Ba2Pd3P (Pmm2)

The starting structure is a calculated one from the Alexandria database (agm005892724).

We optimised the atoms and lattice with plane-wave r2SCAN in our DFT code, keeping the symmetry. For comparison we relaxed it with PBEsol (our DFT code).

Computing times, on virtual CPUs of a shared AMD EPYC server
Method | k-points | One run
r2SCAN (our DFT code) | 8×8×5 | 1.7 min on 1 CPU
PBEsol (our DFT code) | 8×8×5 | 69 s on 1 CPU
MS0 (VASP) | 8×8×5 | not given
r2SCAN+rVV10 (VASP) | 8×8×5 | not given
HSE06 (our DFT code) | 7×7×4 | 89 s on 4 CPUs
One run is the wall time to compute the 6-atom cell from scratch, at fixed geometry with those k-points, plus any analysis of its bands, orbitals and charges, which differs between methods.

The formation energy's elemental references include orthorhombic P. The plasma energy is the unscreened one, from the bands' slopes on the Fermi surface, which was sampled on a fine grid of its own, and not on the k-mesh. It is not the plasmon's energy, which is shifted by transitions between bands. Among metals that have been measured, Drude fits to optical data mostly come within 10% of such values for simple and noble metals. They are up to about 40% lower for transition metals and their compounds, and lower still for strongly correlated ones. The mean over directions is a root mean square. The resistivity is only the part that phonons cause in a perfect, ordered crystal, by the Boltzmann equation with harmonic phonons and no thermal expansion. In tests, half of 74 compounds measured 1.1 to 2 times r2SCAN's value, or 1.2 to 2.1 times PBEsol's, in part from their defects. A quarter measured more, carbides often several times as much, and a few about a third less than was computed. The mean over directions is the inverse of the mean conductivity, and is near a polycrystal's value.

Orthorhombic, Pmm2 (No. 25), with a = 4.319 Å, b = 4.624 Å, c = 7.607 Å
P 1d (1/2, 1/2, 0.814)
Pd 1b (0, 1/2, 0.337), 1b (0, 1/2, 0.689), 1d (1/2, 1/2, 0.123)
Ba 1a (0, 0, 0.000), 1c (1/2, 0, 0.495)

At 0 K, r2SCAN finds no imaginary vibration in a supercell of 108 atoms.

Property | r2SCAN | PBEsol
Formation energy (eV/atom) | −0.786 | −0.689
Volume per atom (Å³) | 25.32 | 24.34
Resistivity from phonons at 300 K (mean over directions), in μΩ cm | 79.7 | 72.5
Drude plasma energy (mean over directions), in eV | 3.24 | 3.17

It has no band gap in r2SCAN. It has none in HSE06 either.